Relaxed structures: Hf2Ge

The amount of Zr in Hf2Ge was varied, by putting it in place of one Hf atom in cells of 24 and 6 atoms. In each cell the atoms and the lattice relaxed.

Zr substituting for Hf in Hf2Ge (I4/mcm), 6.25% Zr, relaxed in r2SCAN (VASP):
{"group": "Imm2", "cell": {"a": 9.34, "b": 10.547, "c": 9.333}, "sites": [["Ge", "8e", 0.2496, 0.1252, 0.7502], ["Ge", "8e", 0.2499, 0.375, 0.7498], ["Hf", "2a", 0, 0, 0.3449], ["Hf", "2a", 0, 0, 0.6551], ["Hf", "2b", 0, 0.5, 0.6549], ["Hf", "4c", 0.1548, 0, 0.0001], ["Hf", "4c", 0.1552, 0.5, 0.9998], ["Hf", "4d", 0, 0.2497, 0.1549], ["Hf", "4d", 0, 0.2502, 0.845], ["Hf", "8e", 0.1553, 0.2491, 0.5002], ["Zr", "2b", 0, 0.5, 0.3451]]}

Zr substituting for Hf in Hf2Ge (I4/mcm), 6.25% Zr, relaxed in PBEsol (GPAW):
{"group": "Imm2", "cell": {"a": 9.295, "b": 10.513, "c": 9.29}, "sites": [["Ge", "8e", 0.2498, 0.375, 0.7497], ["Ge", "8e", 0.25, 0.375, 0.2504], ["Hf", "2a", 0, 0, 0.3447], ["Hf", "2a", 0, 0, 0.6553], ["Hf", "2b", 0, 0.5, 0.6544], ["Hf", "4c", 0.155, 0, 0.0001], ["Hf", "4c", 0.1553, 0.5, 0.9998], ["Hf", "4d", 0, 0.2498, 0.1551], ["Hf", "4d", 0, 0.2501, 0.8448], ["Hf", "8e", 0.1554, 0.2491, 0.5002], ["Zr", "2b", 0, 0.5, 0.3448]]}

Zr substituting for Hf in Hf2Ge (I4/mcm), 25% Zr, relaxed in r2SCAN (VASP):
6
Lattice="0 0 -5.2981 3.3024 -3.3024 -2.649 -3.3133 -3.3133 -2.649" pbc="T T T"
Zr 1.018 -4.332 -7.947
Hf -1.039 -4.338 -5.298
Hf 1.024 -2.275 -5.298
Ge 0.001 -0.001 -3.974
Hf -1.028 -2.286 -2.649
Ge 0.001 -0.001 -1.325

Zr substituting for Hf in Hf2Ge (I4/mcm), 25% Zr, relaxed in PBEsol (GPAW):
6
Lattice="0 0 -5.2759 3.2842 -3.2842 -2.638 -3.2915 -3.2915 -2.638" pbc="T T T"
Zr 1.018 -4.309 -7.914
Ge 3.283 -3.283 -6.595
Hf -1.031 -4.311 -5.276
Hf 1.02 -2.26 -5.276
Ge 3.283 -3.283 -3.957
Hf -1.019 -2.273 -2.638
